Relaxed structures: Hf2V3Co

One point defect at a time was put into Hf2V3Co: Co vacancy; Hf vacancy; N interstitial. The perfect cell has 24 atoms. Its lattice was held, and the atoms relaxed.

A neutral Co vacancy in Hf2V3Co (R-3m), 24-atom cell, relaxed in r2SCAN:
{"group": "R-3m", "cell": {"a": 10.192, "c": 12.352}, "sites": [["Co", "9e", 0, 0.5, 0], ["Hf", "6c", 0, 0, 0.3718], ["Hf", "18h", 0.012, 0.506, 0.376], ["V", "18g", 0, 0.2521, 0.5], ["V", "18h", 0.0821, 0.1642, 0.1547]]}

A neutral Co vacancy in Hf2V3Co (R-3m), 24-atom cell, relaxed in PBEsol:
{"group": "R-3m", "cell": {"a": 10.08, "c": 12.332}, "sites": [["Co", "9e", 0, 0.5, 0], ["Hf", "6c", 0, 0, 0.372], ["Hf", "18h", 0.0116, 0.5058, 0.3756], ["V", "18g", 0, 0.2521, 0.5], ["V", "18h", 0.0821, 0.1643, 0.1553]]}

A neutral Hf vacancy in Hf2V3Co (R-3m), 24-atom cell, relaxed in r2SCAN:
{"group": "R3m", "cell": {"a": 10.192, "c": 12.352}, "sites": [["Co", "3a", 0, 0, 0.0037], ["Co", "9b", 0.1702, 0.3403, 0.3317], ["Hf", "3a", 0, 0, 0.6266], ["Hf", "9b", 0.0002, 0.5001, 0.3747], ["Hf", "9b", 0.1704, 0.3407, 0.9605], ["V", "9b", 0.0869, 0.1737, 0.1666], ["V", "9b", 0.1639, 0.082, 0.8369], ["V", "18c", 0.0048, 0.2538, 0.4975]]}

A neutral Hf vacancy in Hf2V3Co (R-3m), 24-atom cell, relaxed in PBEsol:
{"group": "R3m", "cell": {"a": 10.08, "c": 12.332}, "sites": [["Co", "3a", 0, 0, 0.0027], ["Co", "9b", 0.1698, 0.3396, 0.3318], ["Hf", "3a", 0, 0, 0.6263], ["Hf", "9b", 0.1667, 0.3334, 0.7079], ["Hf", "9b", 0.1717, 0.3434, 0.9609], ["V", "9b", 0.0867, 0.1735, 0.1657], ["V", "9b", 0.1641, 0.0821, 0.837], ["V", "18c", 0.0047, 0.2533, 0.4979]]}

A neutral N interstitial in Hf2V3Co (R-3m), 24-atom cell, relaxed in r2SCAN:
25
Lattice="0 5.8841 4.1173 -5.0958 -2.9421 4.1173 5.0958 -2.9421 4.1173" pbc="T T T"
V 1.309 0.756 2.176
Hf -2.594 -1.498 3.6
Hf 2.546 -1.402 3.623
Hf 0.06 2.903 3.623
Co -5.067 -2.926 4.142
N 1.482 0.874 4.337
Hf -0.209 -0.123 4.602
V 3.825 -2.175 6.127
V 2.558 0.062 6.094
V 1.333 2.182 6.094
V 0.03 4.401 6.127
V 0.057 -4.387 6.195
V -1.204 -2.211 6.154
V 1.316 -2.2 6.183
V -2.516 0.064 6.151
V -3.77 2.242 6.196
V -1.247 2.239 6.186
Hf 0.114 0.065 7.712
Co 2.564 -1.447 8.216
Co -2.135 -1.236 8.156
Co 0.029 2.943 8.216
Hf 2.589 1.493 8.705
Hf 0.059 -2.905 8.759
Hf -2.485 1.504 8.76
V -1.193 -0.689 10.324

A neutral N interstitial in Hf2V3Co (R-3m), 24-atom cell, relaxed in PBEsol:
25
Lattice="0 5.8196 4.1107 -5.04 -2.9098 4.1107 5.04 -2.9098 4.1107" pbc="T T T"
V 1.304 0.753 2.18
Hf -2.575 -1.487 3.593
Hf 2.515 -1.38 3.624
Hf 0.063 2.868 3.624
Co -5.009 -2.892 4.147
N 1.475 0.855 4.338
Hf -0.222 -0.128 4.593
V -1.194 -2.195 6.144
V 3.78 -2.15 6.124
V -2.498 0.063 6.143
V 2.531 0.064 6.08
V 1.321 2.16 6.081
V 0.028 4.349 6.124
V 0.054 -4.337 6.182
V 1.295 -2.181 6.165
V -3.728 2.215 6.182
V -1.241 2.211 6.165
Hf 0.118 0.068 7.694
Co 2.534 -1.428 8.192
Co -2.095 -1.21 8.153
Co 0.031 2.908 8.192
Hf 0.06 -2.872 8.74
Hf -2.457 1.487 8.74
Hf 2.565 1.481 8.688
V -1.174 -0.678 10.319
